Relaxed structures: BaHCl

Films of BaHCl with (100) faces were cut to different thicknesses. Each has the bulk's composition, and bare surfaces. The in-plane lattice was held at the bulk's, and all atoms relaxed.

The (100) surface of BaHCl (P4/nmm), 4.4 Å film, relaxed in PBE (GPAW):
6
Lattice="4.4195 0 0 0 7.2794 0 0 0 15.2122" pbc="T T F"
Cl 2.21 2.693 6.183
H 0 6.833 6.578
Ba 2.21 5.624 7.073
Ba 0 1.655 8.139
H 2.21 0.446 8.634
Cl 0 4.586 9.029

The (100) surface of BaHCl (P4/nmm), 6.6 Å film, relaxed in PBE (GPAW):
9
Lattice="4.4195 0 0 0 7.2794 0 0 0 17.4245" pbc="T T F"
H 0 7.007 6.408
Cl 2.21 2.682 6.596
Ba 2.21 5.785 6.612
Ba 0 1.618 8.712
Cl 0 4.849 8.712
H 2.21 7.272 8.712
Cl 2.21 2.682 10.828
Ba 2.21 5.785 10.812
H 0 7.007 11.017

The (100) surface of BaHCl (P4/nmm), 8.8 Å film, relaxed in PBE (GPAW):
12
Lattice="4.4195 0 0 0 7.2794 0 0 0 19.6368" pbc="T T F"
Cl 2.21 2.53 6.478
H 0 6.83 6.468
Ba 2.21 5.587 6.755
Ba 0 1.45 8.507
H 2.21 7.205 8.734
Cl 0 4.73 8.879
Cl 2.21 2.55 10.758
H 0 0.074 10.903
Ba 2.21 5.83 11.129
Ba 0 1.692 12.882
H 2.21 0.45 13.169
Cl 0 4.75 13.158

The (100) surface of BaHCl (P4/nmm), 11.1 Å film, relaxed in PBE (GPAW):
15
Lattice="4.4195 0 0 0 7.2794 0 0 0 21.849" pbc="T T F"
H 0 6.958 6.438
Cl 2.21 2.651 6.531
Ba 2.21 5.726 6.667
Ba 0 1.573 8.601
H 2.21 0.018 8.676
Cl 0 4.805 8.795
H 0 0.082 10.925
Cl 2.21 2.544 10.925
Ba 2.21 5.877 10.925
Cl 0 4.805 13.054
H 2.21 0.018 13.173
Ba 0 1.573 13.248
Ba 2.21 5.726 15.182
Cl 2.21 2.651 15.318
H 0 6.958 15.411
